Relaxed structures: PuCoC2

Biaxial strain was applied to PuCoC2 in the (001) plane. Positive strain is tensile. Indices refer to the conventional cell of the ordered crystal (Amm2). The atoms and the rest of the lattice relaxed, so that the only stress is the imposed one.

PuCoC2 (Amm2), spin-polarized, relaxed in PBEsol (our DFT code):
{"group": "Amm2", "cell": {"a": 3.558, "b": 4.488, "c": 5.867}, "sites": [["C", "4e", 0.5, 0.1563, 0.6973], ["Co", "2b", 0.5, 0, 0.3901], ["Pu", "2a", 0, 0, 0.0003]]}

PuCoC2 (Amm2), spin-polarized, relaxed in vdW-DF2 (VASP):
{"group": "Amm2", "cell": {"a": 3.767, "b": 4.606, "c": 6.215}, "sites": [["C", "4e", 0.5, 0.1488, 0.6952], ["Co", "2b", 0.5, 0, 0.3872], ["Pu", "2a", 0, 0, 0.0074]]}

PuCoC2 (Amm2), spin-polarized, relaxed in r2SCAN (our DFT code):
{"group": "Amm2", "cell": {"a": 3.687, "b": 4.45, "c": 6.049}, "sites": [["C", "4e", 0.5, 0.1552, 0.6953], ["Co", "2b", 0.5, 0, 0.3914], ["Pu", "2a", 0, 0, 0.003]]}

PuCoC2 (Amm2), +0.75% biaxial strain in the (001) plane, spin-polarized, relaxed in PBEsol (our DFT code):
{"group": "Amm2", "cell": {"a": 3.585, "b": 4.522, "c": 5.828}, "sites": [["C", "4e", 0.5, 0.1554, 0.6978], ["Co", "2b", 0.5, 0, 0.3891], ["Pu", "2a", 0, 0, 0.0003]]}

PuCoC2 (Amm2), +0.75% biaxial strain in the (001) plane, spin-polarized, relaxed in vdW-DF2 (VASP):
{"group": "Amm2", "cell": {"a": 3.797, "b": 4.643, "c": 6.158}, "sites": [["C", "4e", 0.5, 0.1478, 0.6954], ["Co", "2b", 0.5, 0, 0.3861], ["Pu", "2a", 0, 0, 0.0082]]}

PuCoC2 (Amm2), +1.5% biaxial strain in the (001) plane, spin-polarized, relaxed in PBEsol (our DFT code):
{"group": "Amm2", "cell": {"a": 3.612, "b": 4.555, "c": 5.788}, "sites": [["C", "4e", 0.5, 0.1545, 0.6983], ["Co", "2b", 0.5, 0, 0.388], ["Pu", "2a", 0, 0, 0.0003]]}

PuCoC2 (Amm2), +1.5% biaxial strain in the (001) plane, spin-polarized, relaxed in vdW-DF2 (VASP):
{"group": "Amm2", "cell": {"a": 3.826, "b": 4.678, "c": 6.122}, "sites": [["C", "4e", 0.5, 0.1468, 0.6957], ["Co", "2b", 0.5, 0, 0.3851], ["Pu", "2a", 0, 0, 0.0085]]}

PuCoC2 (Amm2), +2.25% biaxial strain in the (001) plane, spin-polarized, relaxed in PBEsol (our DFT code):
{"group": "Amm2", "cell": {"a": 3.638, "b": 4.589, "c": 5.75}, "sites": [["C", "4e", 0.5, 0.1537, 0.6989], ["Co", "2b", 0.5, 0, 0.387], ["Pu", "2a", 0, 0, 0.0003]]}

PuCoC2 (Amm2), +2.25% biaxial strain in the (001) plane, spin-polarized, relaxed in vdW-DF2 (VASP):
{"group": "Amm2", "cell": {"a": 3.854, "b": 4.713, "c": 6.087}, "sites": [["C", "4e", 0.5, 0.1459, 0.6961], ["Co", "2b", 0.5, 0, 0.384], ["Pu", "2a", 0, 0, 0.0088]]}

PuCoC2 (Amm2), +2.25% biaxial strain in the (001) plane, spin-polarized, relaxed in r2SCAN (our DFT code):
{"group": "Amm2", "cell": {"a": 3.77, "b": 4.55, "c": 5.954}, "sites": [["C", "4e", 0.5, 0.1526, 0.6961], ["Co", "2b", 0.5, 0, 0.3893], ["Pu", "2a", 0, 0, 0.0034]]}

PuCoC2 (Amm2), +2.25% biaxial strain in the (001) plane, other dimensions held, spin-polarized, relaxed in PBEsol (our DFT code):
{"group": "Amm2", "cell": {"a": 3.638, "b": 4.589, "c": 5.867}, "sites": [["C", "4e", 0.5, 0.1533, 0.6979], ["Co", "2b", 0.5, 0, 0.3879], ["Pu", "2a", 0, 0, 0.0012]]}

PuCoC2 (Amm2), +2.25% biaxial strain in the (001) plane, other dimensions held, spin-polarized, relaxed in vdW-DF2 (VASP):
{"group": "Amm2", "cell": {"a": 3.854, "b": 4.713, "c": 6.201}, "sites": [["C", "4e", 0.5, 0.1456, 0.6953], ["Co", "2b", 0.5, 0, 0.3849], ["Pu", "2a", 0, 0, 0.0094]]}
